Relaxed structures: TaMnCo2

In TaMnCo2, one Mn atom in 8 was replaced by V or Mo. All runs used one cell of 32 atoms, in which the atoms and the lattice relaxed.

V substituting for Mn in TaMnCo2 (Fm-3m), 1 in 8, spin-polarized, relaxed in r2SCAN:
{"group": "Fm-3m", "cell": {"a": 11.907}, "sites": [["Co", "32f", 0.1253, 0.1253, 0.1253], ["Co", "32f", 0.1253, 0.1253, 0.3747], ["Mn", "4a", 0, 0, 0], ["Mn", "24d", 0, 0.25, 0.25], ["Ta", "8c", 0.25, 0.25, 0.25], ["Ta", "24e", 0, 0, 0.2504], ["V", "4b", 0, 0, 0.5]]}

V substituting for Mn in TaMnCo2 (Fm-3m), 1 in 8, spin-polarized, relaxed in PBEsol:
{"group": "Fm-3m", "cell": {"a": 11.761}, "sites": [["Co", "32f", 0.1253, 0.1253, 0.1253], ["Co", "32f", 0.1255, 0.1255, 0.3745], ["Mn", "4a", 0, 0, 0], ["Mn", "24d", 0, 0.25, 0.25], ["Ta", "8c", 0.25, 0.25, 0.25], ["Ta", "24e", 0, 0, 0.2501], ["V", "4b", 0, 0, 0.5]]}

V substituting for Mn in TaMnCo2 (Fm-3m), 1 in 8, spin-polarized, relaxed in r2SCAN+rVV10:
{"group": "Fm-3m", "cell": {"a": 11.872}, "sites": [["Co", "32f", 0.1253, 0.1253, 0.1253], ["Co", "32f", 0.1253, 0.1253, 0.3747], ["Mn", "4a", 0, 0, 0], ["Mn", "24d", 0, 0.25, 0.25], ["Ta", "8c", 0.25, 0.25, 0.25], ["Ta", "24e", 0, 0, 0.2504], ["V", "4b", 0, 0, 0.5]]}

Mo substituting for Mn in TaMnCo2 (Fm-3m), 1 in 8, spin-polarized, relaxed in r2SCAN:
{"group": "Fm-3m", "cell": {"a": 11.937}, "sites": [["Co", "32f", 0.1255, 0.1255, 0.3745], ["Co", "32f", 0.1255, 0.1255, 0.1255], ["Mn", "4a", 0, 0, 0], ["Mn", "24d", 0, 0.25, 0.25], ["Mo", "4b", 0, 0, 0.5], ["Ta", "8c", 0.25, 0.25, 0.25], ["Ta", "24e", 0, 0, 0.2486]]}

Mo substituting for Mn in TaMnCo2 (Fm-3m), 1 in 8, spin-polarized, relaxed in PBEsol:
{"group": "Fm-3m", "cell": {"a": 11.79}, "sites": [["Co", "32f", 0.1255, 0.1255, 0.1255], ["Co", "32f", 0.1266, 0.1266, 0.3734], ["Mn", "4a", 0, 0, 0], ["Mn", "24d", 0, 0.25, 0.25], ["Mo", "4b", 0, 0, 0.5], ["Ta", "8c", 0.25, 0.25, 0.25], ["Ta", "24e", 0, 0, 0.2495]]}

Mo substituting for Mn in TaMnCo2 (Fm-3m), 1 in 8, spin-polarized, relaxed in r2SCAN+rVV10:
{"group": "Fm-3m", "cell": {"a": 11.902}, "sites": [["Co", "32f", 0.1255, 0.1255, 0.1255], ["Co", "32f", 0.1256, 0.1256, 0.3744], ["Mn", "4a", 0, 0, 0], ["Mn", "24d", 0, 0.25, 0.25], ["Mo", "4b", 0, 0, 0.5], ["Ta", "8c", 0.25, 0.25, 0.25], ["Ta", "24e", 0, 0, 0.2486]]}
